Relaxed structures: AlInO3

Biaxial strain was applied to AlInO3 in the (0001) plane. Positive strain is tensile. Indices refer to the conventional cell of the ordered crystal (R3c). The atoms and the rest of the lattice relaxed, so that the only stress is the imposed one.

AlInO3 (R3c), -1.6% biaxial strain in the (0001) plane, relaxed in PBEsol (VASP):
{"group": "R3c", "cell": {"a": 5.068, "c": 13.5}, "sites": [["Al", "6a", 0, 0, 0.3499], ["In", "6a", 0, 0, 0.1309], ["O", "18b", 0.0686, 0.3435, 0.9231]]}

AlInO3 (R3c), -0.8% biaxial strain in the (0001) plane, relaxed in PBEsol (VASP):
{"group": "R3c", "cell": {"a": 5.109, "c": 13.417}, "sites": [["Al", "6a", 0, 0, 0.1497], ["In", "6a", 0, 0, 0.3697], ["O", "18b", 0.0105, 0.4013, 0.4102]]}

AlInO3 (R3c), +0.8% biaxial strain in the (0001) plane, relaxed in PBEsol (VASP):
{"group": "R3c", "cell": {"a": 5.192, "c": 13.26}, "sites": [["Al", "6a", 0, 0, 0.3511], ["In", "6a", 0, 0, 0.1292], ["O", "18b", 0.0667, 0.3444, 0.9233]]}

AlInO3 (R3c), +1.6% biaxial strain in the (0001) plane, relaxed in PBEsol (VASP):
{"group": "R3c", "cell": {"a": 5.233, "c": 13.185}, "sites": [["Al", "6a", 0, 0, 0.1486], ["In", "6a", 0, 0, 0.3714], ["O", "18b", 0.0113, 0.3994, 0.41]]}

AlInO3 (R3c), +1.6% biaxial strain in the (0001) plane, other dimensions held, relaxed in PBEsol (VASP):
{"group": "R3c", "cell": {"a": 5.233, "c": 13.337}, "sites": [["Al", "6a", 0, 0, 0.1487], ["In", "6a", 0, 0, 0.3699], ["O", "18b", 0.0115, 0.3989, 0.4105]]}
